Relaxed structures: Ag3SnP7

Biaxial strain was applied to Ag3SnP7 in the (001) plane. Positive strain is tensile. The atoms and the rest of the lattice relaxed, so that the only stress is the imposed one.

Ag3SnP7 (P21/m), relaxed in r2SCAN (VASP):
{"group": "P2_1/m", "cell": {"a": 6.378, "b": 11.134, "c": 6.531, "beta": 108.27}, "sites": [["Ag", "2e", 0.0753, 0.25, 0.3259], ["Ag", "4f", 0.3085, 0.6025, 0.6835], ["P", "2e", 0.2688, 0.25, 0.7263], ["P", "4f", 0.1661, 0.0814, 0.8415], ["P", "4f", 0.1956, 0.5898, 0.2829], ["P", "4f", 0.2785, 0.0885, 0.1947], ["Sn", "2e", 0.3079, 0.75, 0.0427]]}

Ag3SnP7 (P21/m), +1% biaxial strain in the (001) plane, relaxed in r2SCAN (VASP):
{"group": "P2_1/m", "cell": {"a": 6.441, "b": 11.246, "c": 6.513, "beta": 108.54}, "sites": [["Ag", "2e", 0.0735, 0.25, 0.3241], ["Ag", "4f", 0.3103, 0.6012, 0.6867], ["P", "2e", 0.2663, 0.25, 0.7274], ["P", "4f", 0.1649, 0.0821, 0.842], ["P", "4f", 0.195, 0.5896, 0.2833], ["P", "4f", 0.2778, 0.0879, 0.197], ["Sn", "2e", 0.3095, 0.75, 0.0446]]}

Ag3SnP7 (P21/m), +1% biaxial strain in the (001) plane, relaxed in PBEsol (VASP):
{"group": "P2_1/m", "cell": {"a": 6.389, "b": 11.112, "c": 6.458, "beta": 108.66}, "sites": [["Ag", "2e", 0.0715, 0.25, 0.3214], ["Ag", "4f", 0.3102, 0.6021, 0.689], ["P", "2e", 0.265, 0.25, 0.721], ["P", "4f", 0.1659, 0.0795, 0.8397], ["P", "4f", 0.1974, 0.5896, 0.2885], ["P", "4f", 0.2804, 0.0904, 0.1985], ["Sn", "2e", 0.3106, 0.75, 0.046]]}

Ag3SnP7 (P21/m), +2% biaxial strain in the (001) plane, relaxed in r2SCAN (VASP):
{"group": "P2_1/m", "cell": {"a": 6.496, "b": 11.357, "c": 6.505, "beta": 108.8}, "sites": [["Ag", "2e", 0.3226, 0.75, 0.0724], ["Ag", "4f", 0.3106, 0.5996, 0.6879], ["P", "2e", 0.2716, 0.25, 0.7362], ["P", "4f", 0.1579, 0.0827, 0.8366], ["P", "4f", 0.1989, 0.5872, 0.2771], ["P", "4f", 0.2836, 0.0895, 0.1947], ["Sn", "2e", 0.0459, 0.25, 0.3109]]}

Ag3SnP7 (P21/m), +2% biaxial strain in the (001) plane, relaxed in PBEsol (VASP):
{"group": "P2_1/m", "cell": {"a": 6.439, "b": 11.222, "c": 6.452, "beta": 108.92}, "sites": [["Ag", "2e", 0.3195, 0.75, 0.0702], ["Ag", "4f", 0.308, 0.6006, 0.6882], ["P", "2e", 0.2782, 0.25, 0.7376], ["P", "4f", 0.16, 0.0802, 0.8353], ["P", "4f", 0.2007, 0.5898, 0.2799], ["P", "4f", 0.2889, 0.0893, 0.1969], ["Sn", "2e", 0.0478, 0.25, 0.3121]]}

Ag3SnP7 (P21/m), +3% biaxial strain in the (001) plane, relaxed in r2SCAN (VASP):
{"group": "P2_1/m", "cell": {"a": 6.481, "b": 11.469, "c": 6.569, "beta": 109.05}, "sites": [["Ag", "2e", 0.3217, 0.75, 0.0726], ["Ag", "4f", 0.3082, 0.5969, 0.6861], ["P", "2e", 0.2702, 0.25, 0.7383], ["P", "4f", 0.1576, 0.0835, 0.8381], ["P", "4f", 0.2008, 0.5863, 0.2764], ["P", "4f", 0.2836, 0.0895, 0.1944], ["Sn", "2e", 0.0458, 0.25, 0.3117]]}

Ag3SnP7 (P21/m), +3% biaxial strain in the (001) plane, relaxed in PBEsol (VASP):
{"group": "P2_1/m", "cell": {"a": 6.422, "b": 11.332, "c": 6.515, "beta": 109.19}, "sites": [["Ag", "2e", 0.3182, 0.75, 0.0697], ["Ag", "4f", 0.3054, 0.5987, 0.6866], ["P", "2e", 0.277, 0.25, 0.7398], ["P", "4f", 0.1597, 0.0809, 0.8367], ["P", "4f", 0.2027, 0.5891, 0.2795], ["P", "4f", 0.289, 0.0892, 0.1964], ["Sn", "2e", 0.0485, 0.25, 0.3132]]}

Ag3SnP7 (P21/m), +3% biaxial strain in the (001) plane, other dimensions held, relaxed in r2SCAN (VASP):
{"group": "P2_1/m", "cell": {"a": 6.551, "b": 11.469, "c": 6.569, "beta": 108.77}, "sites": [["Ag", "2e", 0.3241, 0.75, 0.0751], ["Ag", "4f", 0.3116, 0.5966, 0.6864], ["P", "2e", 0.269, 0.25, 0.7367], ["P", "4f", 0.157, 0.0835, 0.8376], ["P", "4f", 0.1983, 0.5863, 0.2756], ["P", "4f", 0.2816, 0.0896, 0.1938], ["Sn", "2e", 0.0429, 0.25, 0.3101]]}

Ag3SnP7 (P21/m), +3% biaxial strain in the (001) plane, other dimensions held, relaxed in PBEsol (VASP):
{"group": "P2_1/m", "cell": {"a": 6.5, "b": 11.332, "c": 6.515, "beta": 108.91}, "sites": [["Ag", "2e", 0.3213, 0.75, 0.0727], ["Ag", "4f", 0.309, 0.5981, 0.687], ["P", "2e", 0.2756, 0.25, 0.7379], ["P", "4f", 0.1592, 0.0809, 0.8365], ["P", "4f", 0.2, 0.589, 0.2785], ["P", "4f", 0.2871, 0.0895, 0.1962], ["Sn", "2e", 0.0446, 0.25, 0.311]]}
